Relaxed structures: TiSiO4

In TiSiO4, a fraction x of the Ti atoms was replaced by Zr. Every composition used one cell of 18 atoms with 3 of these sites, and the atoms and the lattice relaxed.

ZrTi2Si3O12 (P1), relaxed in PBEsol (Quantum ESPRESSO):
18
Lattice="-0.0992 0.0146 5.8537 5.4149 -0.106 -0.0905 -0.184 9.2647 0.0152" pbc="T T T"
O 0.038 1.844 0.112
O 2.61 2.524 0.323
Zr 4.21 7.232 0.752
Si 1.236 2.235 1.148
O 3.418 8.727 1.745
O 4.313 5.661 1.902
O 0.822 3.563 1.987
O 1.462 1.006 2.189
Si 2.311 9.192 2.838
Ti 5.164 4.471 2.936
O 1.399 7.914 3.302
O 4.024 3.376 3.826
O 3.253 0.555 4.129
O 0.722 5.526 4.215
Si 1.348 6.969 4.642
Ti 3.792 2.046 5.01
O 2.853 6.758 5.215
O 0.41 7.647 5.787

Zr2TiSi3O12 (P2), relaxed in PBEsol (Quantum ESPRESSO):
{"group": "P2", "cell": {"a": 5.561, "b": 5.742, "c": 9.088, "beta": 99.35}, "sites": [["O", "2e", 0.0318, 0.5249, 0.714], ["O", "2e", 0.092, 0.9652, 0.81], ["O", "2e", 0.2519, 0.3412, 0.0074], ["O", "2e", 0.2868, 0.822, 0.5773], ["O", "2e", 0.3588, 0.1809, 0.3464], ["O", "2e", 0.4601, 0.6594, 0.8507], ["Si", "1c", 0.5, 0.4974, 0], ["Si", "2e", 0.2147, 0.7466, 0.7364], ["Ti", "1d", 0.5, 0.0048, 0.5], ["Zr", "2e", 0.0878, 0.2589, 0.1905]]}
